Relaxed structures: Mo2IrCo

Films of Mo2IrCo with (110) faces were cut to different thicknesses. Each has the bulk's composition, and bare surfaces. The in-plane lattice was held at the bulk's, and all atoms relaxed.

The (110) surface of Mo2IrCo (P4/mmm), 3.8 Å film, relaxed in r2SCAN:
8
Lattice="7.5489 0 0 0 3.8177 0 0 0 14.8989" pbc="T T F"
Ir 3.774 0 6.586
Mo 1.794 1.909 6.616
Mo 5.755 1.909 6.616
Co 0 0 6.734
Co 0 1.909 8.164
Mo 1.794 0 8.283
Mo 5.755 0 8.283
Ir 3.774 1.909 8.313

The (110) surface of Mo2IrCo (P4/mmm), 3.8 Å film, relaxed in PBEsol:
8
Lattice="7.5154 0 0 0 3.7988 0 0 0 14.8989" pbc="T T F"
Ir 3.758 0 6.592
Mo 1.79 1.899 6.612
Mo 5.726 1.899 6.612
Co 0 0 6.735
Co 0 1.899 8.164
Mo 1.79 0 8.287
Mo 5.726 0 8.287
Ir 3.758 1.899 8.307

The (110) surface of Mo2IrCo (P4/mmm), 5.7 Å film, relaxed in r2SCAN:
12
Lattice="7.5489 0 0 0 3.8177 0 0 0 16.7978" pbc="T T F"
Ir 3.774 0 6.528
Mo 1.742 1.909 6.536
Mo 5.807 1.909 6.536
Co 0 0 6.732
Mo 1.823 0 8.399
Mo 5.726 0 8.399
Co 0 1.909 8.399
Ir 3.774 1.909 8.399
Co 0 0 10.066
Ir 3.774 0 10.27
Mo 1.742 1.909 10.261
Mo 5.807 1.909 10.261

The (110) surface of Mo2IrCo (P4/mmm), 5.7 Å film, relaxed in PBEsol:
12
Lattice="7.5154 0 0 0 3.7988 0 0 0 16.7978" pbc="T T F"
Ir 3.758 0 6.539
Mo 1.741 1.899 6.538
Mo 5.774 1.899 6.538
Co 0 0 6.733
Mo 1.815 0 8.399
Mo 5.701 0 8.399
Co 0 1.899 8.399
Ir 3.758 1.899 8.399
Co 0 0 10.065
Ir 3.758 0 10.259
Mo 1.741 1.899 10.26
Mo 5.774 1.899 10.26

The (110) surface of Mo2IrCo (P4/mmm), 7.6 Å film, relaxed in r2SCAN:
16
Lattice="7.5489 0 0 0 3.8177 0 0 0 18.6967" pbc="T T F"
Ir 3.774 0 6.503
Mo 1.705 1.909 6.567
Mo 5.844 1.909 6.567
Co 0 0 6.759
Mo 1.822 0 8.348
Mo 5.727 0 8.348
Ir 3.774 1.909 8.336
Co 0 1.909 8.446
Co 0 0 10.251
Mo 1.822 1.909 10.349
Mo 5.727 1.909 10.349
Ir 3.774 0 10.361
Co 0 1.909 11.938
Mo 1.705 0 12.129
Mo 5.844 0 12.129
Ir 3.774 1.909 12.194

The (110) surface of Mo2IrCo (P4/mmm), 7.6 Å film, relaxed in PBEsol:
16
Lattice="7.5154 0 0 0 3.7988 0 0 0 18.6967" pbc="T T F"
Ir 3.758 0 6.519
Mo 1.711 1.899 6.577
Mo 5.804 1.899 6.577
Co 0 0 6.756
Ir 3.758 1.899 8.346
Mo 1.81 0 8.355
Mo 5.706 0 8.355
Co 0 1.899 8.442
Co 0 0 10.255
Mo 1.81 1.899 10.342
Mo 5.706 1.899 10.342
Ir 3.758 0 10.351
Co 0 1.899 11.941
Mo 1.711 0 12.12
Mo 5.804 0 12.12
Ir 3.758 1.899 12.177
